Relaxed structures: Mg2Y6C

Films of Mg2Y6C with (001) faces were cut to different thicknesses. Each has the bulk's composition, and bare surfaces. Indices refer to the conventional cell of the ordered crystal (C2/m). The in-plane lattice was held at the bulk's, and all atoms relaxed.

The (001) surface of Mg2Y6C (C2/m), 5.7 Å film, relaxed in PBEsol (Quantum ESPRESSO):
9
Lattice="6.9568 0.0008 0 -3.4502 6.0409 0 0 0 16.2238" pbc="T T F"
Y 3.469 0.099 6.722
Y 1.82 2.982 6.708
Y 5.141 2.981 6.722
Mg 6.944 0.008 6.965
C 3.473 2.023 8.112
Mg 0.002 4.037 9.258
Y 1.805 1.065 9.502
Y 5.126 1.063 9.516
Y 3.477 3.946 9.502

The (001) surface of Mg2Y6C (C2/m), 17.1 Å film, relaxed in PBEsol (Quantum ESPRESSO):
27
Lattice="6.9568 0.0008 0 -3.4502 6.0409 0 0 0 27.5937" pbc="T T F"
Y 1.921 2.923 6.505
Y 3.559 0.023 6.824
Y 5.252 2.94 6.824
Mg -3.411 6.018 6.77
C 3.482 2.018 8.121
Y 1.66 1.121 9.401
Y 3.357 4.045 9.401
Mg -0.007 4.042 9.482
Y 5.048 1.108 9.688
Y -1.569 4.949 12.195
Mg 3.47 2.025 12.366
Y 0.108 2.008 12.511
Y 1.817 4.952 12.511
C -0.011 4.045 13.797
Y 3.321 0.04 15.082
Y 5.119 3.138 15.082
Mg 6.916 0.025 15.227
Y 1.548 3.14 15.399
Y 5.337 0.941 17.905
Mg -0.015 4.047 18.112
Y 1.769 0.928 18.193
Y 3.579 4.046 18.193
C 6.904 0.031 19.473
Y -0.131 2.025 20.77
Mg 3.389 2.071 20.824
Y 1.683 5.151 20.77
Y -1.943 5.166 21.088

The (001) surface of Mg2Y6C (C2/m), 22.7 Å film, relaxed in PBEsol (Quantum ESPRESSO):
36
Lattice="6.9568 0.0008 0 -3.4502 6.0409 0 0 0 33.2786" pbc="T T F"
Y 1.915 2.927 6.5
Y 3.554 0.027 6.82
Y 5.247 2.942 6.82
Mg -3.416 6.021 6.767
C 3.48 2.019 8.12
Y 1.654 1.124 9.397
Y 3.351 4.048 9.397
Mg -0.009 4.044 9.477
Y 5.043 1.112 9.69
Y -1.567 4.948 12.188
Mg 3.468 2.026 12.365
Y 0.111 2.005 12.515
Y 1.821 4.951 12.515
C -0.01 4.044 13.795
Y 3.315 0.046 15.072
Y 5.111 3.141 15.072
Mg 6.92 0.022 15.209
Y 1.545 3.142 15.403
Y 5.357 0.929 17.876
Mg -0.019 4.049 18.07
Y 1.791 0.93 18.207
Y 3.587 4.025 18.207
C 6.912 0.027 19.484
Y -0.166 2.065 20.764
Y 1.631 5.161 20.764
Mg 3.434 2.045 20.914
Y -1.939 5.164 21.09
Y 1.859 2.959 23.588
Mg 6.911 0.027 23.802
Y 3.551 0.023 23.882
Y 5.248 2.947 23.882
C 3.422 2.052 25.159
Y 1.655 1.129 26.458
Y 3.347 4.044 26.458
Mg -0.089 4.09 26.511
Y 4.987 1.144 26.779
